Relaxed structures: CoNiPt2

In CoNiPt2, every Pt atom was replaced by Mn, Pd or Ag. Each began in the structure of CoNiPt2, and the atoms and the lattice relaxed within its symmetry.

CoNiPt2 (P-6m2), spin-polarized, relaxed in r2SCAN:
{"group": "P-6m2", "cell": {"a": 2.703, "c": 16.888}, "sites": [["Co", "2i", "2/3", "1/3", 0.1261], ["Ni", "2i", "2/3", "1/3", 0.3759], ["Pt", "1a", 0, 0, 0], ["Pt", "1b", 0, 0, 0.5], ["Pt", "2g", 0, 0, 0.2497]]}

CoNiPt2 (P-6m2), spin-polarized, relaxed in r2SCAN+rVV10:
{"group": "P-6m2", "cell": {"a": 2.693, "c": 16.823}, "sites": [["Co", "2i", "2/3", "1/3", 0.126], ["Ni", "2i", "2/3", "1/3", 0.3759], ["Pt", "1a", 0, 0, 0], ["Pt", "1b", 0, 0, 0.5], ["Pt", "2g", 0, 0, 0.2498]]}

CoNiMn2 (P-6m2), relaxed in PBEsol:
{"group": "P-6m2", "cell": {"a": 2.437, "c": 15.796}, "sites": [["Co", "2i", "2/3", "1/3", 0.1238], ["Mn", "1a", 0, 0, 0], ["Mn", "1b", 0, 0, 0.5], ["Mn", "2g", 0, 0, 0.2462], ["Ni", "2i", "2/3", "1/3", 0.3736]]}

CoNiMn2 (P-6m2), relaxed in r2SCAN+rVV10 (doubtful: the run may have ended in a false, metastable or unconverged electronic or spin state):
{"group": "P-6m2", "cell": {"a": 2.433, "c": 15.821}, "sites": [["Co", "2i", "2/3", "1/3", 0.1237], ["Mn", "1a", 0, 0, 0], ["Mn", "1b", 0, 0, 0.5], ["Mn", "2g", 0, 0, 0.2462], ["Ni", "2i", "2/3", "1/3", 0.3735]]}

CoNiMn2 (P-6m2), relaxed in HSE06 (doubtful: the run may have ended in a false, metastable or unconverged electronic or spin state):
{"group": "P-6m2", "cell": {"a": 2.419, "c": 15.859}, "sites": [["Co", "2i", "2/3", "1/3", 0.1224], ["Mn", "1a", 0, 0, 0], ["Mn", "1b", 0, 0, 0.5], ["Mn", "2g", 0, 0, 0.2453], ["Ni", "2i", "2/3", "1/3", 0.3714]]}

CoNiPd2 (P-6m2), spin-polarized, relaxed in r2SCAN:
{"group": "P-6m2", "cell": {"a": 2.677, "c": 16.902}, "sites": [["Co", "2i", "2/3", "1/3", 0.1259], ["Ni", "2i", "2/3", "1/3", 0.3757], ["Pd", "1a", 0, 0, 0], ["Pd", "1b", 0, 0, 0.5], ["Pd", "2g", 0, 0, 0.2493]]}

CoNiPd2 (P-6m2), spin-polarized, relaxed in r2SCAN+rVV10:
{"group": "P-6m2", "cell": {"a": 2.665, "c": 16.831}, "sites": [["Co", "2i", "2/3", "1/3", 0.1259], ["Ni", "2i", "2/3", "1/3", 0.3757], ["Pd", "1a", 0, 0, 0], ["Pd", "1b", 0, 0, 0.5], ["Pd", "2g", 0, 0, 0.2494]]}

CoNiPd2 (P-6m2), spin-polarized, relaxed in HSE06:
{"group": "P-6m2", "cell": {"a": 2.748, "c": 17.063}, "sites": [["Co", "2i", "2/3", "1/3", 0.1281], ["Ni", "2i", "2/3", "1/3", 0.3768], ["Pd", "1a", 0, 0, 0], ["Pd", "1b", 0, 0, 0.5], ["Pd", "2g", 0, 0, 0.2539]]}

CoNiAg2 (P-6m2), spin-polarized, relaxed in r2SCAN:
{"group": "P-6m2", "cell": {"a": 2.692, "c": 18.042}, "sites": [["Ag", "1a", 0, 0, 0], ["Ag", "1b", 0, 0, 0.5], ["Ag", "2g", 0, 0, 0.2546], ["Co", "2i", "2/3", "1/3", 0.1278], ["Ni", "2i", "2/3", "1/3", 0.3773]]}

CoNiAg2 (P-6m2), spin-polarized, relaxed in r2SCAN+rVV10:
{"group": "P-6m2", "cell": {"a": 2.68, "c": 17.931}, "sites": [["Ag", "1a", 0, 0, 0], ["Ag", "1b", 0, 0, 0.5], ["Ag", "2g", 0, 0, 0.2545], ["Co", "2i", "2/3", "1/3", 0.1277], ["Ni", "2i", "2/3", "1/3", 0.3773]]}

CoNiAg2 (P-6m2), spin-polarized, relaxed in HSE06 (doubtful):
{"group": "P-6m2", "cell": {"a": 2.769, "c": 18.431}, "sites": [["Ag", "1a", 0, 0, 0], ["Ag", "1b", 0, 0, 0.5], ["Ag", "2g", 0, 0, 0.2526], ["Co", "2i", "2/3", "1/3", 0.1245], ["Ni", "2i", "2/3", "1/3", 0.3778]]}

CoNiMn2 (P-6m2), held on the lattice of CoNiPt2, spin-polarized, relaxed in r2SCAN:
{"group": "P-6m2", "cell": {"a": 2.703, "c": 16.888}, "sites": [["Co", "2i", "2/3", "1/3", 0.1241], ["Mn", "1a", 0, 0, 0], ["Mn", "1b", 0, 0, 0.5], ["Mn", "2g", 0, 0, 0.2518], ["Ni", "2i", "2/3", "1/3", 0.3761]]}

CoNiMn2 (P-6m2), held on the lattice of CoNiPt2, spin-polarized, relaxed in PBEsol:
{"group": "P-6m2", "cell": {"a": 2.682, "c": 16.793}, "sites": [["Co", "2i", "2/3", "1/3", 0.1251], ["Mn", "1a", 0, 0, 0], ["Mn", "1b", 0, 0, 0.5], ["Mn", "2g", 0, 0, 0.25], ["Ni", "2i", "2/3", "1/3", 0.3752]]}

CoNiMn2 (P-6m2), held on the lattice of CoNiPt2, spin-polarized, relaxed in r2SCAN+rVV10:
{"group": "P-6m2", "cell": {"a": 2.693, "c": 16.823}, "sites": [["Co", "2i", "2/3", "1/3", 0.1242], ["Mn", "1a", 0, 0, 0], ["Mn", "1b", 0, 0, 0.5], ["Mn", "2g", 0, 0, 0.2519], ["Ni", "2i", "2/3", "1/3", 0.3761]]}

CoNiMn2 (P-6m2), held on the lattice of CoNiPt2, spin-polarized, relaxed in HSE06:
{"group": "P-6m2", "cell": {"a": 2.747, "c": 17.161}, "sites": [["Co", "2i", "2/3", "1/3", 0.1248], ["Mn", "1a", 0, 0, 0], ["Mn", "1b", 0, 0, 0.5], ["Mn", "2g", 0, 0, 0.2593], ["Ni", "2i", "2/3", "1/3", 0.3784]]}
